Relaxed structures: Ni7Ge

In Ni7Ge, every Ni atom was replaced by Fe, Co or Ir. Each began in the structure of Ni7Ge, and the atoms and the lattice relaxed within its symmetry.

Ni7Ge (Fm-3m), spin-polarized, relaxed in r2SCAN (our DFT code):
{"group": "Fm-3m", "cell": {"a": 7.021}, "sites": [["Ge", "4b", 0, 0, 0.5], ["Ni", "4a", 0, 0, 0], ["Ni", "24d", 0, 0.25, 0.25]]}

Ni7Ge (Fm-3m), spin-polarized, relaxed in PBEsol (Quantum ESPRESSO):
{"group": "Fm-3m", "cell": {"a": 6.988}, "sites": [["Ge", "4b", 0, 0, 0.5], ["Ni", "4a", 0, 0, 0], ["Ni", "24d", 0, 0.25, 0.25]]}

Fe7Ge (Fm-3m), spin-polarized, unstable to distortion according to a learned potential, relaxed in PBEsol (Quantum ESPRESSO):
{"group": "Fm-3m", "cell": {"a": 7.143}, "sites": [["Fe", "4a", 0, 0, 0], ["Fe", "24d", 0, 0.25, 0.25], ["Ge", "4b", 0, 0, 0.5]]}

Co7Ge (Fm-3m), spin-polarized, relaxed in PBEsol (Quantum ESPRESSO):
{"group": "Fm-3m", "cell": {"a": 6.983}, "sites": [["Co", "4a", 0, 0, 0], ["Co", "24d", 0, 0.25, 0.25], ["Ge", "4b", 0, 0, 0.5]]}

Ir7Ge (Fm-3m), relaxed in PBEsol (Quantum ESPRESSO):
{"group": "Fm-3m", "cell": {"a": 7.665}, "sites": [["Ge", "4b", 0, 0, 0.5], ["Ir", "4a", 0, 0, 0], ["Ir", "24d", 0, 0.25, 0.25]]}

Fe7Ge (Fm-3m), held on the lattice of Ni7Ge, spin-polarized, relaxed in r2SCAN (our DFT code):
{"group": "Fm-3m", "cell": {"a": 7.021}, "sites": [["Fe", "4a", 0, 0, 0], ["Fe", "24d", 0, 0.25, 0.25], ["Ge", "4b", 0, 0, 0.5]]}

Fe7Ge (Fm-3m), held on the lattice of Ni7Ge, spin-polarized, relaxed in PBEsol (Quantum ESPRESSO):
{"group": "Fm-3m", "cell": {"a": 6.988}, "sites": [["Fe", "4a", 0, 0, 0], ["Fe", "24d", 0, 0.25, 0.25], ["Ge", "4b", 0, 0, 0.5]]}
